Relaxed structures: Pt3S2Se2Te2

One point defect at a time was put into Pt3S2Se2Te2: S vacancy (site 1 of 2); Te-on-Pt antisite (next to 3 S and 3 Se). The perfect cell has 36 atoms. Its lattice was held, and the atoms relaxed.

Pt3S2Se2Te2 (P3m1), relaxed in r2SCAN+D3(BJ):
{"group": "P3m1", "cell": {"a": 3.786, "c": 15.332}, "sites": [["Pt", "1b", "1/3", "2/3", 0.0107], ["Pt", "1b", "1/3", "2/3", 0.342], ["Pt", "1b", "1/3", "2/3", 0.6522], ["S", "1a", 0, 0, 0.0849], ["S", "1a", 0, 0, 0.4188], ["Se", "1c", "2/3", "1/3", 0.5669], ["Se", "1c", "2/3", "1/3", 0.9288], ["Te", "1a", 0, 0, 0.7466], ["Te", "1c", "2/3", "1/3", 0.2489]]}

Pt3S2Se2Te2 (P3m1), relaxed in rVV10:
{"group": "P3m1", "cell": {"a": 3.872, "c": 15.403}, "sites": [["Pt", "1b", "1/3", "2/3", 0.0091], ["Pt", "1b", "1/3", "2/3", 0.3411], ["Pt", "1b", "1/3", "2/3", 0.6548], ["S", "1a", 0, 0, 0.0846], ["S", "1a", 0, 0, 0.419], ["Se", "1c", "2/3", "1/3", 0.5681], ["Se", "1c", "2/3", "1/3", 0.926], ["Te", "1a", 0, 0, 0.7506], ["Te", "1c", "2/3", "1/3", 0.2468]]}

A neutral S vacancy (site 1 of 2) in Pt3S2Se2Te2 (P3m1), 36-atom cell, relaxed in r2SCAN+D3(BJ):
{"group": "P3m1", "cell": {"a": 7.572, "c": 15.332}, "sites": [["Pt", "1c", "2/3", "1/3", 0.3474], ["Pt", "1c", "2/3", "1/3", 0.6557], ["Pt", "1c", "2/3", "1/3", 0.9892], ["Pt", "3d", 0.1665, 0.3331, 0.9904], ["Pt", "3d", 0.1666, 0.3332, 0.3454], ["Pt", "3d", 0.1761, 0.3523, 0.661], ["S", "1a", 0, 0, 0.9163], ["S", "3d", 0.004, 0.502, 0.9149], ["S", "3d", 0.0072, 0.5036, 0.5819], ["Se", "1b", "1/3", "2/3", 0.0723], ["Se", "1b", "1/3", "2/3", 0.4307], ["Se", "3d", 0.3299, 0.1649, 0.4325], ["Se", "3d", 0.3341, 0.167, 0.0712], ["Te", "1a", 0, 0, 0.2513], ["Te", "1b", "1/3", "2/3", 0.7685], ["Te", "3d", 0.329, 0.1645, 0.7462], ["Te", "3d", 0.5008, 0.0015, 0.2524]]}

A neutral S vacancy (site 1 of 2) in Pt3S2Se2Te2 (P3m1), 36-atom cell, relaxed in rVV10:
{"group": "P3m1", "cell": {"a": 7.745, "c": 15.403}, "sites": [["Pt", "1c", "2/3", "1/3", 0.3456], ["Pt", "1c", "2/3", "1/3", 0.6556], ["Pt", "1c", "2/3", "1/3", 0.9905], ["Pt", "3d", 0.1665, 0.3331, 0.992], ["Pt", "3d", 0.1665, 0.3331, 0.3441], ["Pt", "3d", 0.1755, 0.3509, 0.6604], ["S", "1a", 0, 0, 0.9164], ["S", "3d", 0.0045, 0.5023, 0.9151], ["S", "3d", 0.0075, 0.5037, 0.5808], ["Se", "1b", "1/3", "2/3", 0.0753], ["Se", "1b", "1/3", "2/3", 0.4306], ["Se", "3d", 0.3304, 0.1652, 0.4324], ["Se", "3d", 0.334, 0.167, 0.0739], ["Te", "1a", 0, 0, 0.2486], ["Te", "1b", "1/3", "2/3", 0.7695], ["Te", "3d", 0.3285, 0.1643, 0.7472], ["Te", "3d", 0.5005, 0.001, 0.2497]]}

A neutral Te-on-Pt antisite (next to 3 S and 3 Se) in Pt3S2Se2Te2 (P3m1), 36-atom cell, relaxed in r2SCAN+D3(BJ):
{"group": "P3m1", "cell": {"a": 7.572, "c": 15.332}, "sites": [["Pt", "1a", 0, 0, 0.3492], ["Pt", "1a", 0, 0, 0.6561], ["Pt", "3d", 0.0008, 0.5004, 0.6556], ["Pt", "3d", 0.5002, 0.0004, 0.35], ["Pt", "3d", 0.502, 0.004, 0.9898], ["S", "1b", "1/3", "2/3", 0.5782], ["S", "1b", "1/3", "2/3", 0.9143], ["S", "3d", 0.3343, 0.1671, 0.5798], ["S", "3d", 0.3719, 0.186, 0.9073], ["Se", "1c", "2/3", "1/3", 0.0762], ["Se", "1c", "2/3", "1/3", 0.435], ["Se", "3d", 0.1666, 0.3332, 0.4345], ["Se", "3d", 0.176, 0.3519, 0.0796], ["Te", "1a", 0, 0, 0.9839], ["Te", "1b", "1/3", "2/3", 0.2562], ["Te", "1c", "2/3", "1/3", 0.747], ["Te", "3d", 0.1669, 0.3338, 0.7494], ["Te", "3d", 0.3345, 0.1672, 0.2553]]}

A neutral Te-on-Pt antisite (next to 3 S and 3 Se) in Pt3S2Se2Te2 (P3m1), 36-atom cell, relaxed in rVV10:
{"group": "P3m1", "cell": {"a": 7.745, "c": 15.403}, "sites": [["Pt", "1a", 0, 0, 0.3468], ["Pt", "1a", 0, 0, 0.6571], ["Pt", "3d", 0.0009, 0.5004, 0.6565], ["Pt", "3d", 0.5003, 0.0005, 0.3476], ["Pt", "3d", 0.5016, 0.0032, 0.9912], ["S", "1b", "1/3", "2/3", 0.5781], ["S", "1b", "1/3", "2/3", 0.9139], ["S", "3d", 0.3343, 0.1672, 0.5798], ["S", "3d", 0.3704, 0.1852, 0.9076], ["Se", "1c", "2/3", "1/3", 0.0787], ["Se", "1c", "2/3", "1/3", 0.4341], ["Se", "3d", 0.1667, 0.3334, 0.4335], ["Se", "3d", 0.1769, 0.3538, 0.082], ["Te", "1a", 0, 0, 0.9854], ["Te", "1b", "1/3", "2/3", 0.2527], ["Te", "1c", "2/3", "1/3", 0.7492], ["Te", "3d", 0.1671, 0.3342, 0.7514], ["Te", "3d", 0.3345, 0.1673, 0.2516]]}
